Relaxed structures: LiPdGa2

The Li and Pd atoms of LiPdGa2 were arranged in different patterns on the sites that they share. All patterns used one cell of 16 atoms with 8 of these sites, and the atoms and the lattice relaxed.

LiPdGa2 (P4/mmm), P4/mmm order with 67% unlike pairs, relaxed in r2SCAN (VASP):
{"group": "P4/mmm", "cell": {"a": 3.908, "c": 3.738}, "sites": [["Ga", "2e", 0, 0.5, 0.5], ["Li", "1a", 0, 0, 0], ["Pd", "1c", 0.5, 0.5, 0]]}

LiPdGa2 (P4/mmm), P4/mmm order with 67% unlike pairs, relaxed in PBEsol (GPAW):
{"group": "P4/mmm", "cell": {"a": 3.94, "c": 3.67}, "sites": [["Ga", "2e", 0, 0.5, 0.5], ["Li", "1a", 0, 0, 0], ["Pd", "1c", 0.5, 0.5, 0]]}

LiPdGa2 (Pm-3m), relaxed in PBEsol (GPAW):
{"group": "Pm-3m", "cell": {"a": 6.141}, "sites": [["Ga", "8g", 0.2475, 0.2475, 0.2475], ["Li", "1b", 0.5, 0.5, 0.5], ["Li", "3c", 0, 0.5, 0.5], ["Pd", "1a", 0, 0, 0], ["Pd", "3d", 0, 0, 0.5]]}

LiPdGa2 (P4/mmm), P4/mmm order with 33% unlike pairs, relaxed in r2SCAN (VASP):
{"group": "P4/mmm", "cell": {"a": 3.192, "c": 5.634}, "sites": [["Ga", "2h", 0.5, 0.5, 0.2515], ["Li", "1b", 0, 0, 0.5], ["Pd", "1a", 0, 0, 0]]}

LiPdGa2 (P4/mmm), P4/mmm order with 33% unlike pairs, relaxed in PBEsol (GPAW):
{"group": "P4/mmm", "cell": {"a": 3.175, "c": 5.686}, "sites": [["Ga", "2h", 0.5, 0.5, 0.2494], ["Li", "1b", 0, 0, 0.5], ["Pd", "1a", 0, 0, 0]]}
